Relaxed structures: CrPt6Au

One point defect at a time was put into CrPt6Au: Cr vacancy; Cr-on-Pt antisite (next to 4 Cr and 8 Pt); H interstitial. The perfect cell has 32 atoms. Its lattice was held, and the atoms relaxed.

CrPt6Au (P4/mmm), spin-polarized, relaxed in r2SCAN:
{"group": "P4/mmm", "cell": {"a": 3.928, "c": 7.918}, "sites": [["Au", "1b", 0, 0, 0.5], ["Cr", "1a", 0, 0, 0], ["Pt", "1c", 0.5, 0.5, 0], ["Pt", "1d", 0.5, 0.5, 0.5], ["Pt", "4i", 0, 0.5, 0.2383]]}

CrPt6Au (P4/mmm), spin-polarized, relaxed in PBEsol:
{"group": "P4/mmm", "cell": {"a": 3.897, "c": 7.845}, "sites": [["Au", "1b", 0, 0, 0.5], ["Cr", "1a", 0, 0, 0], ["Pt", "1c", 0.5, 0.5, 0], ["Pt", "1d", 0.5, 0.5, 0.5], ["Pt", "4i", 0, 0.5, 0.2368]]}

A neutral Cr vacancy in CrPt6Au (P4/mmm), 32-atom cell, spin-polarized, relaxed in r2SCAN:
{"group": "I4/mmm", "cell": {"a": 7.857, "c": 15.836}, "sites": [["Au", "4d", 0, 0.5, 0.25], ["Au", "4e", 0, 0, 0.25], ["Cr", "2b", 0, 0, 0.5], ["Cr", "4c", 0, 0.5, 0], ["Pt", "8f", 0.25, 0.25, 0.25], ["Pt", "8h", 0.245, 0.245, 0], ["Pt", "16n", 0, 0.2476, 0.1186], ["Pt", "16n", 0, 0.2504, 0.3817]]}

A neutral Cr vacancy in CrPt6Au (P4/mmm), 32-atom cell, spin-polarized, relaxed in PBEsol:
{"group": "I4/mmm", "cell": {"a": 7.794, "c": 15.69}, "sites": [["Au", "4d", 0, 0.5, 0.25], ["Au", "4e", 0, 0, 0.2491], ["Cr", "2b", 0, 0, 0.5], ["Cr", "4c", 0, 0.5, 0], ["Pt", "8f", 0.25, 0.25, 0.25], ["Pt", "8h", 0.2488, 0.2488, 0], ["Pt", "16n", 0, 0.2485, 0.1174], ["Pt", "16n", 0, 0.2508, 0.3815]]}

A neutral Cr-on-Pt antisite (next to 4 Cr and 8 Pt) in CrPt6Au (P4/mmm), 32-atom cell, spin-polarized, relaxed in r2SCAN:
{"group": "I4/mmm", "cell": {"a": 7.857, "c": 15.836}, "sites": [["Au", "8f", 0.25, 0.25, 0.25], ["Cr", "2a", 0, 0, 0], ["Cr", "8h", 0.2451, 0.2451, 0.5], ["Pt", "2b", 0, 0, 0.5], ["Pt", "4c", 0, 0.5, 0], ["Pt", "4d", 0, 0.5, 0.25], ["Pt", "4e", 0, 0, 0.2489], ["Pt", "16n", 0, 0.2458, 0.1155], ["Pt", "16n", 0, 0.2515, 0.3805]]}

A neutral Cr-on-Pt antisite (next to 4 Cr and 8 Pt) in CrPt6Au (P4/mmm), 32-atom cell, spin-polarized, relaxed in PBEsol (doubtful):
{"group": "I4/mmm", "cell": {"a": 7.794, "c": 15.69}, "sites": [["Au", "8f", 0.25, 0.25, 0.25], ["Cr", "2a", 0, 0, 0], ["Cr", "8h", 0.2472, 0.2472, 0], ["Pt", "2b", 0, 0, 0.5], ["Pt", "4c", 0, 0.5, 0], ["Pt", "4d", 0, 0.5, 0.25], ["Pt", "4e", 0, 0, 0.25], ["Pt", "16n", 0, 0.246, 0.1154], ["Pt", "16n", 0, 0.251, 0.3819]]}

A neutral H interstitial in CrPt6Au (P4/mmm), 32-atom cell, spin-polarized, relaxed in r2SCAN:
{"group": "I4mm", "cell": {"a": 7.857, "c": 15.836}, "sites": [["Au", "8c", 0.2495, 0.2495, 0.0007], ["Cr", "8c", 0.2494, 0.2494, 0.2513], ["H", "2a", 0, 0, 0.6022], ["Pt", "2a", 0, 0, 0.001], ["Pt", "2a", 0, 0, 0.2509], ["Pt", "2a", 0, 0, 0.4942], ["Pt", "2a", 0, 0, 0.7522], ["Pt", "4b", 0, 0.5, 0.0004], ["Pt", "4b", 0, 0.5, 0.251], ["Pt", "8d", 0, 0.2492, 0.1319], ["Pt", "8d", 0, 0.2502, 0.87], ["Pt", "8d", 0, 0.251, 0.3692], ["Pt", "8d", 0, 0.2536, 0.6323]]}

A neutral H interstitial in CrPt6Au (P4/mmm), 32-atom cell, spin-polarized, relaxed in PBEsol:
{"group": "I4mm", "cell": {"a": 7.794, "c": 15.69}, "sites": [["Au", "8c", 0.2495, 0.2495, 0.0006], ["Cr", "8c", 0.2493, 0.2493, 0.2513], ["H", "2a", 0, 0, 0.6055], ["Pt", "2a", 0, 0, 0.0008], ["Pt", "2a", 0, 0, 0.251], ["Pt", "2a", 0, 0, 0.4944], ["Pt", "2a", 0, 0, 0.7519], ["Pt", "4b", 0, 0.5, 0.0004], ["Pt", "4b", 0, 0.5, 0.2509], ["Pt", "8d", 0, 0.2491, 0.1325], ["Pt", "8d", 0, 0.25, 0.8692], ["Pt", "8d", 0, 0.2511, 0.3685], ["Pt", "8d", 0, 0.2537, 0.6326]]}
